Relaxed structures: SrBi2O4

In SrBi2O4, every Bi atom was replaced by Sc, Sb or La. Each began in the structure of SrBi2O4, and the atoms and the lattice relaxed within its symmetry.

SrBi2O4 (C2/m), relaxed in vdW-DF-C09 (SIESTA):
{"group": "C2/m", "cell": {"a": 18.935, "b": 4.367, "c": 5.919, "beta": 92.43}, "sites": [["Bi", "4i", 0.0682, 0.5, 0.2724], ["Bi", "4i", 0.1029, 0, 0.7902], ["O", "4i", 0.0867, 0.5, 0.909], ["O", "4i", 0.0894, 0, 0.1686], ["O", "4i", 0.1684, 0.5, 0.4448], ["O", "4i", 0.2114, 0, 0.8452], ["Sr", "4i", 0.23, 0, 0.2639]]}

SrSc2O4 (C2/m), relaxed in rVV10 (our DFT code):
{"group": "C2/m", "cell": {"a": 20.053, "b": 3.498, "c": 5.75, "beta": 90.25}, "sites": [["O", "4i", 0.0391, 0.5, 0.7855], ["O", "4i", 0.0999, 0, 0.0698], ["O", "4i", 0.1259, 0.5, 0.4517], ["O", "4i", 0.207, 0, 0.7674], ["Sc", "4i", 0.0599, 0.5, 0.1706], ["Sc", "4i", 0.1093, 0, 0.7053], ["Sr", "4i", 0.2105, 0, 0.2524]]}

SrSc2O4 (C2/m), relaxed in vdW-DF-C09 (SIESTA):
{"group": "C2/m", "cell": {"a": 19.934, "b": 3.471, "c": 5.621, "beta": 90.38}, "sites": [["O", "4i", 0.0395, 0.5, 0.784], ["O", "4i", 0.0992, 0, 0.0727], ["O", "4i", 0.1275, 0.5, 0.4534], ["O", "4i", 0.2069, 0, 0.7738], ["Sc", "4i", 0.0595, 0.5, 0.1728], ["Sc", "4i", 0.1096, 0, 0.7052], ["Sr", "4i", 0.2107, 0, 0.251]]}

SrSb2O4 (C2/m), relaxed in rVV10 (our DFT code):
{"group": "C2/m", "cell": {"a": 19.391, "b": 4.246, "c": 6.3, "beta": 97.51}, "sites": [["O", "4i", 0.0912, 0.5, 0.9496], ["O", "4i", 0.0946, 0, 0.1763], ["O", "4i", 0.1829, 0.5, 0.3931], ["O", "4i", 0.1944, 0, 0.8573], ["Sb", "4i", 0.0843, 0.5, 0.2773], ["Sb", "4i", 0.0934, 0, 0.8443], ["Sr", "4i", 0.2428, 0, 0.2529]]}

SrSb2O4 (C2/m), relaxed in vdW-DF-C09 (SIESTA) (doubtful: it relaxed to a cell whose proportions differ from the given one's by over 8%):
{"group": "C2/m", "cell": {"a": 18.757, "b": 4.269, "c": 5.985, "beta": 94.17}, "sites": [["O", "4i", 0.0901, 0, 0.17], ["O", "4i", 0.097, 0.5, 0.9341], ["O", "4i", 0.1735, 0.5, 0.4176], ["O", "4i", 0.2029, 0, 0.8459], ["Sb", "4i", 0.0754, 0.5, 0.2735], ["Sb", "4i", 0.0981, 0, 0.8199], ["Sr", "4i", 0.235, 0, 0.2581]]}

SrLa2O4 (C2/m), relaxed in rVV10 (our DFT code) (doubtful: two programs disagree under rVV10):
{"group": "C2/m", "cell": {"a": 21.519, "b": 4.031, "c": 6.001, "beta": 91.57}, "sites": [["La", "4i", 0.064, 0.5, 0.2113], ["La", "4i", 0.1205, 0, 0.711], ["O", "4i", 0.0464, 0.5, 0.7857], ["O", "4i", 0.1063, 0, 0.1143], ["O", "4i", 0.1521, 0.5, 0.4776], ["O", "4i", 0.2181, 0, 0.828], ["Sr", "4i", 0.2217, 0, 0.245]]}

SrLa2O4 (C2/m), relaxed in vdW-DF-C09 (SIESTA):
{"group": "C2/m", "cell": {"a": 21.272, "b": 4.083, "c": 5.643, "beta": 91.89}, "sites": [["La", "4i", 0.0642, 0.5, 0.2239], ["La", "4i", 0.1207, 0, 0.7111], ["O", "4i", 0.0473, 0.5, 0.7783], ["O", "4i", 0.1057, 0, 0.1349], ["O", "4i", 0.1563, 0.5, 0.4882], ["O", "4i", 0.2187, 0, 0.8261], ["Sr", "4i", 0.2248, 0, 0.258]]}
